Orthorhombic Nb2MoSi6 from first principles

This crystal was derived from W2MoSi6 (Immm; itself made from WSi2 by substitution) by replacing W by Nb.

Method
We optimised the atoms and lattice with plane-wave PBE in GPAW, keeping the symmetry. For comparison we relaxed it with the machine-learned potential PET-OMat-S.

Computing times, on virtual CPUs of a shared server
Method | k-points | One run
PBE (GPAW) | 11×11×11 | 4.6 min on 8 CPUs
PET-OMat-S | n/a | under 1 s on 1 CPU
One run is the wall time to compute the 9-atom cell from scratch, at fixed geometry with those k-points, plus any analysis of its bands, orbitals and charges, which differs between methods.

The density of states is a broadened average over interpolated bands, and can be 20% or more from the value at the Fermi level itself.

Properties
Formation energy (eV/atom): PBE gives −0.467, PET-OMat-S gives −0.451
Volume per atom (Å³): PBE gives 14.43, PET-OMat-S gives 14.43
Bulk modulus (GPa): PET-OMat-S gives 175
Density of states at E_F (states/eV per atom): PBE gives 0.30

It has no band gap in PBE, and the states at the Fermi level are mainly Nb d and Mo d.

Stability
At 0 K, PET-OMat-S finds no imaginary vibration in a supercell of 18 atoms.

Structure
The crystal is orthorhombic (Immm). Its primitive cell in JSON:
{"lattice_angstrom": [[3.2586, 0.0, 0.0], [-1.6293, 4.0592, 4.9082], [1.6293, -4.0592, 4.9082]], "species": ["Si", "Si", "Si", "Si", "Si", "Si", "Mo", "Nb", "Nb"], "fractional": [[0.6658, 0.3282, 0.9966], [0.3342, 0.9966, 0.3282], [0.6684, 0.6684, 0.3316], [0.3316, 0.3316, 0.6684], [0.6658, 0.0034, 0.6718], [0.3342, 0.6718, 0.0034], [0.0, 0.0, 0.0], [0.0, 0.6672, 0.6672], [0.0, 0.3328, 0.3328]]}